Relaxed structures: GaAl5P6

One point defect at a time was put into GaAl5P6: Al vacancy (site 2 of 5); Al vacancy (site 3 of 5). The perfect cell has 36 atoms. Its lattice was held, and the atoms relaxed.

A neutral Al vacancy (site 2 of 5) in GaAl5P6 (Cm), 36-atom cell, spin-polarized, relaxed in r2SCAN (VASP):
35
Lattice="-1.7747 3.8681 7.5286 -6.6511 1.934 -7.5277 -8.4258 -5.8021 0.001" pbc="T T T"
P -11.088 -1.931 -6.591
Al -9.76 0.001 -6.269
P -5.771 1.938 -5.348
Ga -12.851 -1.947 -5.014
P -8.863 0.004 -4.076
Al -7.533 1.935 -3.768
Al -7.553 -1.936 -3.743
P -11.981 -1.922 -2.826
Al -10.629 -0.015 -2.502
P -6.638 -1.923 -1.565
P -15.062 -0.01 -1.572
P -6.661 1.933 -1.566
Al -13.737 -1.957 -1.253
Al -5.309 0.022 -1.25
P -9.748 -3.868 -0.312
P -9.762 0.003 -0.289
P -9.76 3.865 -0.314
Al -8.432 -1.936 -0.016
Al -8.429 1.936 0.009
P -12.864 -1.938 0.941
P -4.436 0.001 0.946
Al -3.106 1.934 1.233
Al -11.554 -0.001 1.286
P -7.547 -1.937 2.197
P -7.544 1.934 2.21
Ga -6.212 -0.002 2.511
Ga -6.2 3.884 2.514
P -2.209 1.93 3.436
P -10.635 0 3.456
Al -9.327 -1.933 3.777
P -5.318 -0.003 4.706
P -5.33 3.858 4.701
Al -3.979 1.947 5.008
Al -7.096 0 6.27
Al -10.206 -1.934 7.5

A neutral Al vacancy (site 2 of 5) in GaAl5P6 (Cm), 36-atom cell, spin-polarized, relaxed in PBEsol (VASP) (doubtful):
35
Lattice="-1.7736 3.8661 7.5249 -6.6466 1.933 -7.5238 -8.4202 -5.7991 0.0011" pbc="T T T"
P -11.089 -1.931 -6.573
Al -9.755 0 -6.266
P -5.761 1.941 -5.347
Ga -12.831 -1.948 -4.967
P -8.857 0.003 -4.069
Al -7.525 1.935 -3.765
Al -7.57 -1.959 -3.73
P -11.894 -2.016 -2.811
P -3.478 0.091 -2.821
Al -10.636 -0.039 -2.498
P -6.634 -1.92 -1.558
P -15.05 -0.013 -1.57
P -6.646 1.933 -1.564
Al -13.693 -1.952 -1.275
Al -5.274 0.018 -1.279
P -9.786 -3.866 -0.451
P -9.763 0 -0.277
P -9.755 3.868 -0.322
Al -8.444 -5.771 -0.037
Al -8.448 -1.965 -0.021
Al -8.42 1.937 0.009
P -12.862 -1.94 0.945
P -4.434 0.004 0.939
Al -3.079 1.936 1.194
Al -11.544 -0.004 1.322
P -7.55 -1.937 2.206
P -7.545 1.927 2.222
Ga -6.209 -0.002 2.503
Ga -6.186 3.88 2.547
P -2.207 1.93 3.416
P -10.716 -0.001 3.542
Al -9.344 -1.912 3.781
P -5.32 -0.002 4.695
Al -3.989 1.976 4.989
Al -7.094 0 6.273

A neutral Al vacancy (site 3 of 5) in GaAl5P6 (Cm), 36-atom cell, spin-polarized, relaxed in r2SCAN (VASP):
35
Lattice="-1.7747 3.8681 7.5286 -6.6511 1.934 -7.5277 -8.4258 -5.8021 0.001" pbc="T T T"
P -11.085 -1.928 -6.573
Al -9.758 0.004 -6.261
P -5.772 1.931 -5.333
Ga -12.881 -1.935 -5.006
P -8.865 0.006 -4.064
Al -7.541 -1.934 -3.758
Al -7.527 1.956 -3.752
P -11.947 -1.933 -2.846
Al -10.655 -3.877 -2.503
Al -10.655 0.009 -2.495
P -6.649 -1.938 -1.566
P -15.075 -0.007 -1.567
P -6.65 1.944 -1.566
Al -5.321 0.02 -1.258
P -9.746 -3.879 -0.318
P -9.747 0.011 -0.311
P -9.767 3.867 -0.31
Al -8.427 -1.935 -0.005
Al -8.407 1.956 0
Al -8.408 5.779 -0.004
P -4.439 -0.006 0.939
P -12.854 -1.934 0.963
Al -11.537 0.004 1.244
Al -3.115 1.926 1.23
P -7.546 -1.933 2.19
P -7.546 1.935 2.202
Ga -6.215 0 2.51
Ga -6.215 3.868 2.496
P -2.226 1.938 3.435
P -10.645 -0.006 3.453
Al -9.302 -1.952 3.774
P -5.323 0.006 4.707
P -5.321 3.862 4.701
Al -3.991 1.934 5.013
Al -7.091 -0.022 6.281

A neutral Al vacancy (site 3 of 5) in GaAl5P6 (Cm), 36-atom cell, spin-polarized, relaxed in PBEsol (VASP) (doubtful):
35
Lattice="-1.7736 3.8661 7.5249 -6.6466 1.933 -7.5238 -8.4202 -5.7991 0.0011" pbc="T T T"
P -11.09 -1.926 -6.554
Al -9.748 0.007 -6.258
P -5.768 1.928 -5.331
Ga -12.872 -1.936 -4.967
P -8.872 0.002 -4.052
Al -7.508 1.949 -3.713
P -12.045 -1.932 -2.761
Al -10.677 -3.851 -2.5
Al -10.677 -0.016 -2.488
P -6.65 -1.935 -1.569
P -6.557 2.044 -1.553
P -14.975 -0.101 -1.544
Al -5.332 0.046 -1.275
P -9.738 -3.881 -0.322
P -9.742 0.015 -0.31
P -9.749 3.865 -0.312
Al -8.426 -1.933 0
Al -16.786 -0.021 -0.029
Al -8.365 1.952 -0.034
P -12.884 -1.934 0.857
P -4.442 -0.004 0.931
Al -11.547 -0.015 1.237
Al -3.123 1.941 1.222
P -7.542 -1.93 2.2
P -7.535 1.935 2.189
Ga -6.211 0 2.508
Ga -6.195 3.868 2.461
P -2.217 1.939 3.431
P -10.654 -0.011 3.457
Al -9.282 -1.95 3.819
Al -9.314 1.93 3.759
P -5.325 0.006 4.705
P -5.32 3.86 4.679
Al -3.984 1.932 5.008
Al -7.103 -0.042 6.282
